Tetragonal LiPt6Mg from first principles

LiPt6Mg was derived from LiPt6Zn (P4/mmm; itself made from Pt3Zn by substitution) by replacing Zn by Mg.

Method
Quantum ESPRESSO relaxed the cell in PBEsol, with GBRV 1.5 ultrasoft PBEsol pseudopotentials, cutoffs of 45 Ry for the orbitals and 360 Ry for the density, and Gaussian smearing of 0.1 eV. A copy was also relaxed with the machine-learned potential PET-OMAD-S and r2SCAN (our DFT code).

Computing times, on virtual CPUs of a shared Intel Xeon (Granite Rapids) server
Method | k-points | One run
PBEsol (Quantum ESPRESSO) | 10×10×5 | 86 s on 8 CPUs
r2SCAN (our DFT code) | 10×10×5 | not given
PET-OMAD-S | n/a | under 1 s on 1 CPU
One run is the wall time to compute the 8-atom cell from scratch, at fixed geometry with those k-points, plus any analysis of its bands, orbitals and charges, which differs between methods.

The density of states is a broadened average over interpolated bands, and can be 20% or more from the value at the Fermi level itself. The k-mesh alone can make changes of about 3% in the density of states, so its trend here is hardly resolved.

Properties
Property | Method and value
Formation energy (eV/atom) | PBEsol gives −0.472, PET-OMAD-S gives −0.480, r2SCAN gives −0.536
Volume per atom (Å³) | PBEsol gives 14.45, PET-OMAD-S gives 14.48, r2SCAN gives 14.73
Bulk modulus (GPa) | PET-OMAD-S gives 179
Density of states at E_F (states/eV per atom) | PBEsol gives 0.73, r2SCAN gives 0.72

It has no band gap in PBEsol, and the states at the Fermi level are mainly Pt d.

Stability
At 0 K, PET-OMAD-S finds no imaginary vibration in a supercell of 32 atoms.

Structure
The crystal is tetragonal (P4/mmm). Its primitive cell in extended XYZ format, in Å:
8
Lattice="3.8716 0 0 0 3.8716 0 0 0 7.7123" pbc="T T T"
Li 0 0 3.856
Mg 0 0 0
Pt 1.936 0 1.972
Pt 0 1.936 1.972
Pt 1.936 1.936 0
Pt 1.936 0 5.74
Pt 0 1.936 5.74
Pt 1.936 1.936 3.856